Relaxed structures: HfN

The amount of Zr in strained HfN was varied, by putting it in place of one Hf atom in cells of 36, 16 and 8 atoms. In each cell the atoms and the lattice normal to the strained plane relaxed.

HfN (P63/mmc), under -3% of biaxial strain in the (0001) plane, relaxed in PBEsol (Quantum ESPRESSO):
{"group": "P6_3/mmc", "cell": {"a": 3.056, "c": 5.449}, "sites": [["Hf", "2d", "1/3", "2/3", 0.75], ["N", "2a", 0, 0, 0]]}

HfN (P63/mmc), under -3% of biaxial strain in the (0001) plane, relaxed in r2SCAN (VASP):
{"group": "P6_3/mmc", "cell": {"a": 3.056, "c": 5.48}, "sites": [["Hf", "2d", "1/3", "2/3", 0.75], ["N", "2a", 0, 0, 0]]}

Zr substituting for Hf in HfN (P63/mmc), under -3% of biaxial strain in the (0001) plane, 5.56% Zr, relaxed in PBE (VASP):
{"group": "R3m", "cell": {"a": 9.167, "c": 16.578}, "sites": [["Hf", "3a", 0, 0, 0.1943], ["Hf", "3a", 0, 0, 0.8611], ["Hf", "9b", 0.1109, 0.2219, 0.3613], ["Hf", "9b", 0.111, 0.222, 0.0276], ["Hf", "9b", 0.111, 0.2221, 0.6945], ["Hf", "18c", 0, 0.3332, 0.1945], ["N", "9b", 0.2211, 0.4422, 0.1106], ["N", "9b", 0.2212, 0.4423, 0.2784], ["N", "9b", 0.2221, 0.4442, 0.611], ["N", "9b", 0.2221, 0.1111, 0.2777], ["N", "9b", 0.2222, 0.1111, 0.111], ["N", "9b", 0.2222, 0.4443, 0.4446], ["Zr", "3a", 0, 0, 0.5278]]}

Zr substituting for Hf in HfN (P63/mmc), under -3% of biaxial strain in the (0001) plane, 12.5% Zr, relaxed in PBE (VASP):
{"group": "P-6m2", "cell": {"a": 6.111, "c": 5.533}, "sites": [["Hf", "1f", "2/3", "1/3", 0.5], ["Hf", "3j", 0.5001, 0.0002, 0], ["Hf", "3k", 0.1665, 0.333, 0.5], ["N", "2h", "1/3", "2/3", 0.2503], ["N", "6n", 0.3361, 0.168, 0.2514], ["Zr", "1a", 0, 0, 0]]}

Zr substituting for Hf in HfN (P63/mmc), under -3% of biaxial strain in the (0001) plane, 25% Zr, relaxed in PBE (VASP):
8
Lattice="3.0556 0 0 -1.5278 2.6462 0 0 0 11.0977" pbc="T T T"
Hf 1.528 0.882 1.377
N 0 0 2.739
Zr 0 1.764 4.162
N 0 0 5.584
Hf 1.528 0.882 6.947
N 0 0 8.334
Hf 0 1.764 9.71
N 0 0 11.087

Zr substituting for Hf in HfN (P63/mmc), under -3% of biaxial strain in the (0001) plane, 25% Zr, relaxed in PBEsol (Quantum ESPRESSO):
8
Lattice="3.0556 0 0 -1.5278 2.6462 0 0 0 10.9482" pbc="T T T"
Hf 1.528 0.882 1.359
N 0 0 2.705
Zr 0 1.764 4.106
N 0 0 5.507
Hf 1.528 0.882 6.852
N 0 0 8.221
Hf 0 1.764 9.58
N 0 0 10.938

Zr substituting for Hf in HfN (P63/mmc), under -3% of biaxial strain in the (0001) plane, 25% Zr, relaxed in r2SCAN (VASP):
8
Lattice="3.0556 0 0 -1.5278 2.6462 0 0 0 11.0312" pbc="T T T"
Hf 1.528 0.882 1.365
N 0 0 2.715
Zr 0 1.764 4.137
N 0 0 5.559
Hf 1.528 0.882 6.909
N 0 0 8.286
Hf 0 1.764 9.652
N 0 0 11.019
